Relaxed structures: Sm2CN2O2

In Sm2CN2O2, every Sm atom was replaced by Ce or Gd. Each began in the structure of Sm2CN2O2, and the atoms and the lattice relaxed within its symmetry.

Sm2CN2O2 (P-3m1), spin-polarized, relaxed in PBEsol (VASP):
{"group": "P-3m1", "cell": {"a": 3.796, "c": 8.143}, "sites": [["C", "1a", 0, 0, 0], ["N", "2c", 0, 0, 0.1517], ["O", "2d", "1/3", "2/3", 0.6022], ["Sm", "2d", "1/3", "2/3", 0.3194]]}

Sm2CN2O2 (P-3m1), spin-polarized, relaxed in r2SCAN (our DFT code):
{"group": "P-3m1", "cell": {"a": 3.842, "c": 8.18}, "sites": [["C", "1a", 0, 0, 0], ["N", "2c", 0, 0, 0.1501], ["O", "2d", "1/3", "2/3", 0.6028], ["Sm", "2d", "1/3", "2/3", 0.3198]]}

Sm2CN2O2 (P-3m1), spin-polarized, relaxed in HSE06 (our DFT code):
{"group": "P-3m1", "cell": {"a": 3.838, "c": 8.185}, "sites": [["C", "1a", 0, 0, 0], ["N", "2c", 0, 0, 0.1494], ["O", "2d", "1/3", "2/3", 0.603], ["Sm", "2d", "1/3", "2/3", 0.3208]]}

Ce2CN2O2 (P-3m1), spin-polarized, relaxed in HSE06 (our DFT code):
{"group": "P-3m1", "cell": {"a": 3.937, "c": 8.351}, "sites": [["C", "1a", 0, 0, 0], ["Ce", "2d", "1/3", "2/3", 0.3182], ["N", "2c", 0, 0, 0.1466], ["O", "2d", "1/3", "2/3", 0.6036]]}

Gd2CN2O2 (P-3m1), spin-polarized, relaxed in HSE06 (our DFT code):
{"group": "P-3m1", "cell": {"a": 3.785, "c": 8.216}, "sites": [["C", "1a", 0, 0, 0], ["Gd", "2d", "1/3", "2/3", 0.3215], ["N", "2c", 0, 0, 0.1488], ["O", "2d", "1/3", "2/3", 0.6031]]}

Ce2CN2O2 (P-3m1), held on the lattice of Sm2CN2O2, spin-polarized, relaxed in PBEsol (VASP):
{"group": "P-3m1", "cell": {"a": 3.796, "c": 8.143}, "sites": [["C", "1a", 0, 0, 0], ["Ce", "2d", "1/3", "2/3", 0.32], ["N", "2c", 0, 0, 0.1513], ["O", "2d", "1/3", "2/3", 0.6044]]}

Ce2CN2O2 (P-3m1), held on the lattice of Sm2CN2O2, spin-polarized, relaxed in r2SCAN (our DFT code):
{"group": "P-3m1", "cell": {"a": 3.842, "c": 8.181}, "sites": [["C", "1a", 0, 0, 0], ["Ce", "2d", "1/3", "2/3", 0.316], ["N", "2c", 0, 0, 0.1493], ["O", "2d", "1/3", "2/3", 0.6042]]}

Ce2CN2O2 (P-3m1), held on the lattice of Sm2CN2O2, spin-polarized, relaxed in HSE06 (our DFT code):
{"group": "P-3m1", "cell": {"a": 3.838, "c": 8.185}, "sites": [["C", "1a", 0, 0, 0], ["Ce", "2d", "1/3", "2/3", 0.3159], ["N", "2c", 0, 0, 0.1486], ["O", "2d", "1/3", "2/3", 0.604]]}
